Relaxed structures: MgZnBr4

Sheets with different numbers of (100) layers were taken from layered MgZnBr4, stacked as in the bulk. Indices refer to the conventional cell of the ordered crystal (P2/m). On the hexagonal axes of the simpler crystal in which Mg and Zn aren't told apart, (100) is of the type {0001}. Each sheet stands free in vacuum, and its atoms and in-plane lattice relaxed.

A sheet of MgZnBr4 (P2/m), 1 layer, relaxed in PBE+D3(BJ) (GPAW):
6
Lattice="6.547 0 0 0 3.7791 0 0 0 16.0256" pbc="T T F"
Br 4.336 0 6.515
Br 1.112 1.89 6.496
Mg 0 0 8.013
Zn 3.274 1.89 8.013
Br 2.211 0 9.511
Br 5.435 1.89 9.53

A sheet of MgZnBr4 (P2/m), 2 layers, relaxed in PBE+D3(BJ) (GPAW):
12
Lattice="6.5448 0 0 0 3.777 0 0 0 22.2695" pbc="T T F"
Br 4.332 0 6.502
Br 1.107 1.888 6.482
Mg 6.542 0 7.999
Zn 3.268 1.888 7.999
Br 2.207 0 9.491
Br 5.431 1.888 9.513
Br 4.348 0 12.779
Br 1.124 1.888 12.756
Mg 0.014 0 14.27
Zn 3.287 1.888 14.27
Br 2.223 0 15.768
Br 5.449 1.888 15.788
